Relaxed structures: Co3Ni3Ge2Si4

Hydrostatic pressure was applied to Co3Ni3Ge2Si4. The atoms and the lattice relaxed at each pressure.

Co3Ni3Ge2Si4 (Pm), relaxed in PBEsol (GPAW):
{"group": "Pm", "cell": {"a": 5.646, "b": 3.226, "c": 7.728, "beta": 95.11}, "sites": [["Co", "1b", 0.2965, 0.5, 0.631], ["Co", "1b", 0.61, 0.5, 0.9456], ["Co", "1b", 0.9184, 0.5, 0.2615], ["Ge", "1a", 0.218, 0, 0.3898], ["Ge", "1b", 0.9495, 0.5, 0.7783], ["Ni", "1a", 0.2413, 0, 0.8991], ["Ni", "1a", 0.5542, 0, 0.2193], ["Ni", "1a", 0.8819, 0, 0.5423], ["Si", "1a", 0.5654, 0, 0.7223], ["Si", "1a", 0.8916, 0, 0.0518], ["Si", "1b", 0.2701, 0.5, 0.1142], ["Si", "1b", 0.6032, 0.5, 0.445]]}

Co3Ni3Ge2Si4 (Pm), relaxed in BEEF-vdW (VASP):
{"group": "Pm", "cell": {"a": 5.721, "b": 3.242, "c": 7.845, "beta": 94.78}, "sites": [["Co", "1b", 0.2974, 0.5, 0.6305], ["Co", "1b", 0.6106, 0.5, 0.9455], ["Co", "1b", 0.9194, 0.5, 0.2612], ["Ge", "1a", 0.2187, 0, 0.3893], ["Ge", "1b", 0.9486, 0.5, 0.779], ["Ni", "1a", 0.2419, 0, 0.9], ["Ni", "1a", 0.5542, 0, 0.219], ["Ni", "1a", 0.8802, 0, 0.5417], ["Si", "1a", 0.5656, 0, 0.7219], ["Si", "1a", 0.8925, 0, 0.0518], ["Si", "1b", 0.2687, 0.5, 0.1146], ["Si", "1b", 0.6022, 0.5, 0.4454]]}

Co3Ni3Ge2Si4 (Pm), at 4 GPa, relaxed in r2SCAN (VASP):
{"group": "Pm", "cell": {"a": 5.605, "b": 3.205, "c": 7.671, "beta": 95.11}, "sites": [["Co", "1b", 0.2977, 0.5, 0.6317], ["Co", "1b", 0.6101, 0.5, 0.9455], ["Co", "1b", 0.9176, 0.5, 0.2606], ["Ge", "1a", 0.2182, 0, 0.3896], ["Ge", "1b", 0.9496, 0.5, 0.7787], ["Ni", "1a", 0.2422, 0, 0.8998], ["Ni", "1a", 0.5538, 0, 0.2188], ["Ni", "1a", 0.8815, 0, 0.5419], ["Si", "1a", 0.5666, 0, 0.7221], ["Si", "1a", 0.8922, 0, 0.0512], ["Si", "1b", 0.2687, 0.5, 0.115], ["Si", "1b", 0.6019, 0.5, 0.4451]]}

Co3Ni3Ge2Si4 (Pm), at 4 GPa, relaxed in PBEsol (GPAW):
{"group": "Pm", "cell": {"a": 5.608, "b": 3.213, "c": 7.66, "beta": 95.46}, "sites": [["Co", "1b", 0.2951, 0.5, 0.6305], ["Co", "1b", 0.6094, 0.5, 0.9459], ["Co", "1b", 0.9189, 0.5, 0.2625], ["Ge", "1a", 0.2186, 0, 0.3896], ["Ge", "1b", 0.9487, 0.5, 0.7784], ["Ni", "1a", 0.2413, 0, 0.8985], ["Ni", "1a", 0.5551, 0, 0.2191], ["Ni", "1a", 0.8826, 0, 0.5423], ["Si", "1a", 0.5654, 0, 0.722], ["Si", "1a", 0.892, 0, 0.0517], ["Si", "1b", 0.27, 0.5, 0.1144], ["Si", "1b", 0.6029, 0.5, 0.4452]]}

Co3Ni3Ge2Si4 (Pm), at 4 GPa, relaxed in BEEF-vdW (VASP):
{"group": "Pm", "cell": {"a": 5.682, "b": 3.219, "c": 7.778, "beta": 95.07}, "sites": [["Co", "1b", 0.2957, 0.5, 0.63], ["Co", "1b", 0.61, 0.5, 0.9459], ["Co", "1b", 0.9198, 0.5, 0.2622], ["Ge", "1a", 0.2193, 0, 0.389], ["Ge", "1b", 0.9479, 0.5, 0.7792], ["Ni", "1a", 0.2419, 0, 0.8992], ["Ni", "1a", 0.555, 0, 0.2188], ["Ni", "1a", 0.8813, 0, 0.5419], ["Si", "1a", 0.5658, 0, 0.7216], ["Si", "1a", 0.893, 0, 0.0516], ["Si", "1b", 0.2685, 0.5, 0.1149], ["Si", "1b", 0.6018, 0.5, 0.4457]]}

Co3Ni3Ge2Si4 (Pm), at 8 GPa, relaxed in r2SCAN (VASP):
{"group": "Pm", "cell": {"a": 5.57, "b": 3.192, "c": 7.609, "beta": 95.45}, "sites": [["Co", "1b", 0.2963, 0.5, 0.6312], ["Co", "1b", 0.6095, 0.5, 0.9458], ["Co", "1b", 0.918, 0.5, 0.2615], ["Ge", "1a", 0.2187, 0, 0.3895], ["Ge", "1b", 0.9489, 0.5, 0.7788], ["Ni", "1a", 0.2422, 0, 0.8992], ["Ni", "1a", 0.5546, 0, 0.2186], ["Ni", "1a", 0.8822, 0, 0.5419], ["Si", "1a", 0.5667, 0, 0.7218], ["Si", "1a", 0.8926, 0, 0.0511], ["Si", "1b", 0.2687, 0.5, 0.1152], ["Si", "1b", 0.6016, 0.5, 0.4453]]}

Co3Ni3Ge2Si4 (Pm), at 8 GPa, relaxed in PBEsol (GPAW):
{"group": "Pm", "cell": {"a": 5.571, "b": 3.206, "c": 7.591, "beta": 95.86}, "sites": [["Co", "1b", 0.2935, 0.5, 0.6299], ["Co", "1b", 0.6088, 0.5, 0.9462], ["Co", "1b", 0.9195, 0.5, 0.2634], ["Ge", "1a", 0.2193, 0, 0.3893], ["Ge", "1b", 0.948, 0.5, 0.7786], ["Ni", "1a", 0.2414, 0, 0.8979], ["Ni", "1a", 0.556, 0, 0.2189], ["Ni", "1a", 0.8831, 0, 0.5424], ["Si", "1a", 0.5652, 0, 0.7217], ["Si", "1a", 0.8924, 0, 0.0517], ["Si", "1b", 0.2701, 0.5, 0.1145], ["Si", "1b", 0.6027, 0.5, 0.4455]]}

Co3Ni3Ge2Si4 (Pm), at 8 GPa, relaxed in BEEF-vdW (VASP):
{"group": "Pm", "cell": {"a": 5.645, "b": 3.2, "c": 7.715, "beta": 95.35}, "sites": [["Co", "1b", 0.2943, 0.5, 0.6296], ["Co", "1b", 0.6094, 0.5, 0.9461], ["Co", "1b", 0.9201, 0.5, 0.2631], ["Ge", "1a", 0.2199, 0, 0.3889], ["Ge", "1b", 0.9471, 0.5, 0.7792], ["Ni", "1a", 0.242, 0, 0.8986], ["Ni", "1a", 0.5558, 0, 0.2186], ["Ni", "1a", 0.8822, 0, 0.542], ["Si", "1a", 0.5659, 0, 0.7213], ["Si", "1a", 0.8935, 0, 0.0515], ["Si", "1b", 0.2684, 0.5, 0.1151], ["Si", "1b", 0.6015, 0.5, 0.446]]}

Co3Ni3Ge2Si4 (Pm), at 16 GPa, relaxed in r2SCAN (VASP):
{"group": "Pm", "cell": {"a": 5.452, "b": 3.286, "c": 7.311, "beta": 98.3}, "sites": [["Co", "1b", 0.2862, 0.5, 0.624], ["Co", "1b", 0.6081, 0.5, 0.9475], ["Co", "1b", 0.9273, 0.5, 0.2697], ["Ge", "1a", 0.2226, 0, 0.3879], ["Ge", "1b", 0.9446, 0.5, 0.7792], ["Ni", "1a", 0.2403, 0, 0.8963], ["Ni", "1a", 0.5603, 0, 0.2187], ["Ni", "1a", 0.8806, 0, 0.5422], ["Si", "1a", 0.5617, 0, 0.7215], ["Si", "1a", 0.8932, 0, 0.0533], ["Si", "1b", 0.2723, 0.5, 0.1141], ["Si", "1b", 0.6027, 0.5, 0.4455]]}

Co3Ni3Ge2Si4 (Pm), at 16 GPa, relaxed in PBEsol (GPAW):
{"group": "Pm", "cell": {"a": 5.461, "b": 3.285, "c": 7.323, "beta": 98.31}, "sites": [["Co", "1b", 0.2852, 0.5, 0.6237], ["Co", "1b", 0.6075, 0.5, 0.9476], ["Co", "1b", 0.9275, 0.5, 0.2706], ["Ge", "1a", 0.2227, 0, 0.3881], ["Ge", "1b", 0.9444, 0.5, 0.779], ["Ni", "1a", 0.2397, 0, 0.8955], ["Ni", "1a", 0.5606, 0, 0.2186], ["Ni", "1a", 0.8819, 0, 0.5428], ["Si", "1a", 0.5611, 0, 0.7215], ["Si", "1a", 0.8929, 0, 0.0535], ["Si", "1b", 0.2728, 0.5, 0.1136], ["Si", "1b", 0.6037, 0.5, 0.4456]]}

Co3Ni3Ge2Si4 (Pm), at 16 GPa, relaxed in BEEF-vdW (VASP):
{"group": "Pm", "cell": {"a": 5.52, "b": 3.283, "c": 7.425, "beta": 97.83}, "sites": [["Co", "1b", 0.2873, 0.5, 0.6251], ["Co", "1b", 0.6075, 0.5, 0.9474], ["Co", "1b", 0.9259, 0.5, 0.2687], ["Ge", "1a", 0.2232, 0, 0.3877], ["Ge", "1b", 0.9438, 0.5, 0.7797], ["Ni", "1a", 0.2406, 0, 0.8962], ["Ni", "1a", 0.5603, 0, 0.2184], ["Ni", "1a", 0.8819, 0, 0.5423], ["Si", "1a", 0.5626, 0, 0.721], ["Si", "1a", 0.8938, 0, 0.0528], ["Si", "1b", 0.271, 0.5, 0.1145], ["Si", "1b", 0.6022, 0.5, 0.4461]]}
